Orthorhombic CoNiCuAl3 from first principles

CoNiCuAl3 was built from RuNiCuAl3 (Cmcm; itself made from RuAl2 by substitution) by replacing Ru by Co.

Structure relaxed by r2SCAN in a DFT program. Relaxed separately: PBEsol and the machine-learned potential SevenNet-0.

Computing times, on virtual CPUs of a shared Intel Xeon (Granite Rapids) server
Method | k-points | One run
r2SCAN | 8×8×4 | 3.2 min on 1 CPU
PBEsol | 8×8×4 | 2 min on 1 CPU
r2SCAN+rVV10 | 8×8×4 | 4.5 min on 1 CPU
SevenNet-0 | n/a | under 1 s on 1 CPU
One run is the wall time to compute the 12-atom cell from scratch, at fixed geometry with those k-points, plus any analysis of its bands, orbitals and charges, which differs between methods.

A machine-learned potential finds that this structure, once disturbed, distorts and gains at least 48 meV per atom. The properties listed below are for a state with no moment on Co or Ni. The density of states is a broadened average over interpolated bands, and can be 20% or more from the value at the Fermi level itself.

data_CoNiCuAl3
_symmetry_space_group_name_H-M 'Cmcm'
_symmetry_Int_Tables_number 63
_cell_length_a 4.134
_cell_length_b 8.449
_cell_length_c 8.363
_cell_angle_alpha 90
_cell_angle_beta 90
_cell_angle_gamma 90
loop_
_atom_site_label
_atom_site_fract_x
_atom_site_fract_y
_atom_site_fract_z
Al1 0 0.6586 0.0054
Al2 0 0.1424 0.25
Ni1 0 0.1837 0.75
Cu1 0 0.4855 0.25
Co1 0 0 0

At 0 K, PBEsol finds it unstable, with imaginary vibration at the zone centre (down to 67i cm⁻¹).

Formation energy (eV/atom): r2SCAN gives −0.294, PBEsol gives −0.330, SevenNet-0 gives −0.401
Volume per atom (Å³): r2SCAN gives 12.17, PBEsol gives 12.16, SevenNet-0 gives 12.44
Density of states within 0.4 eV of E_F (states/eV per atom): r2SCAN gives 0.47, PBEsol gives 0.49
Highest phonon at Γ (cm⁻¹): PBEsol gives 408, SevenNet-0 gives 383

It has no band gap in r2SCAN, and the states at the Fermi level are mainly Co d and Al p.